RbSrMgIn (F-43m)

This crystal was modelled from BaSrMgIn (F-43m) by replacing Ba by Rb.

Our DFT code relaxed the cell in r2SCAN, with our DFT code's soft PAW datasets, plane waves to 500 eV, Gaussian smearing of 0.1 eV. A copy was also relaxed with PBEsol (our DFT code).

Computing times, on virtual CPUs of a shared AMD EPYC server
Method | k-points | One run
r2SCAN (our DFT code) | 8×8×8 | 39 s on 1 CPU
PBEsol (our DFT code) | 8×8×8 | 23 s on 1 CPU
r2SCAN+rVV10 (VASP) | 8×8×8 | not given
HSE06 (our DFT code) | 7×7×7 | 58 s on 4 CPUs
One run is the wall time to compute the 4-atom cell from scratch, at fixed geometry with those k-points, plus any analysis of its bands, orbitals and charges, which differs between methods.

A machine-learned potential finds that this structure, once disturbed, distorts and gains at least 144 meV per atom. The plasma energy is the unscreened one, from the bands' slopes on the Fermi surface, which was sampled on a fine grid of its own, and not on the k-mesh. It is not the plasmon's energy, which is shifted by transitions between bands. Among metals that have been measured, Drude fits to optical data mostly come within 10% of such values for simple and noble metals. They are up to about 40% lower for transition metals and their compounds, and lower still for strongly correlated ones. The product ρλ of resistivity and mean free path follows from the Fermi surface alone, which was sampled on a fine grid of its own, and not on the k-mesh. It assumes one mean free path λ for all electrons, and gives neither ρ nor λ by itself. The smaller it is, the less resistivity a thin film's or wire's surfaces add. As a guide to real films it is rough: among metals that have been measured, fits to resistivity against thickness match it for some, and are larger for most, at times tenfold.

The crystal is cubic (F-43m). Its primitive cell in extended XYZ format, in Å:
4
Lattice="0 4.2647 4.2647 4.2647 0 4.2647 4.2647 4.2647 0" pbc="T T T"
Mg 6.397 6.397 6.397
Sr 4.265 4.265 4.265
In 2.132 2.132 2.132
Rb 0 0 0

Property | r2SCAN | PBEsol
Formation energy (eV/atom) | 0.034 | 0.056
Volume per atom (Å³) | 38.78 | 36.67
Drude plasma energy (mean over directions), in eV | 3.74 | 3.37
Resistivity times mean free path, ρλ (mean over directions), in 10⁻¹⁶ Ω m² | 17.8 | 19.6

It has no band gap in r2SCAN, and the states at the Fermi level are mainly In p. It has none in HSE06 either.

At 0 K, PBEsol finds no imaginary vibration at the zone centre, though the machine-learned potential PET-OMat-S finds it unstable, with imaginary vibration in a supercell of 32 atoms (down to 35i cm⁻¹). In r2SCAN it is unstable against its elements.